Monoclinic Ca4Cu3NiSi8 from first principles

Ca4Cu3NiSi8 was built from CaNiSi2 (Cmcm) by relaxing it anew from a structure of space group P63/mmc, then replacing 75% of the Ni by Cu in an ordered pattern.

How was it computed?
We optimised the atoms and lattice with plane-wave PBEsol, keeping the symmetry. For comparison we relaxed it with the hybrid HSE06 and the machine-learned potential PET-OMat-S.

Computing times, on virtual CPUs of a shared AMD EPYC server
Method | k-points | One run
PBEsol | 8×8×8 | 1.8 min on 2 CPUs
r2SCAN | 8×8×8 | 4 min on 2 CPUs
HSE06 | 8×8×8 | 2 min on 16 CPUs
HISS | 8×8×8 | 2.4 min on 16 CPUs
PET-OMat-S | n/a | under 1 s on 1 CPU
One run is the wall time to compute the 16-atom cell from scratch, at fixed geometry with those k-points, plus any analysis of its bands, orbitals and charges, which differs between methods.

The properties listed below are for a state with no moment on Ni. HSE06 tends to make a metal's bands too wide and its moments too large, so a GGA is often nearer to measurement. The density of states is a broadened average over interpolated bands, and can be 20% or more from the value at the Fermi level itself.

Where are the atoms?
data_Ca4Cu3NiSi8
_symmetry_space_group_name_H-M 'C2/m'
_symmetry_Int_Tables_number 12
_cell_length_a 22.623
_cell_length_b 3.873
_cell_length_c 6.734
_cell_angle_alpha 90
_cell_angle_beta 107.25
_cell_angle_gamma 90
loop_
_atom_site_label
_atom_site_fract_x
_atom_site_fract_y
_atom_site_fract_z
Si1 0.0323 0 0.6935
Si2 0.5331 0 0.2071
Si3 0.2851 0 0.619
Si4 0.7853 0 0.1175
Ca1 0.1246 0 0.4595
Ca2 0.3774 0 0.0435
Cu1 0.2504 0 0.2504
Cu2 0 0 0
Ni1 0 0.5 0.5

What does the calculation predict?
Property | PBEsol | HSE06 | PET-OMat-S
Formation energy (eV/atom) | −0.398 | −0.301 | −0.334
Volume per atom (Å³) | 17.61 | 18.21 | 18.27
Bulk modulus (GPa) | 79 | n/a | 69
Density of states within 0.4 eV of E_F (states/eV per atom) | 0.29 | 0.23 | n/a
Shear modulus (GPa) | 39 | n/a | 29

It has no band gap in PBEsol. It has none in HSE06 or HISS either.

What is known of its stability?
At 0 K, PBEsol finds no imaginary vibration at the zone centre. Its PBEsol energy of mixing from CaNiSi2 and CaCuSi2 in the P63/mmc structure is −4 meV/atom.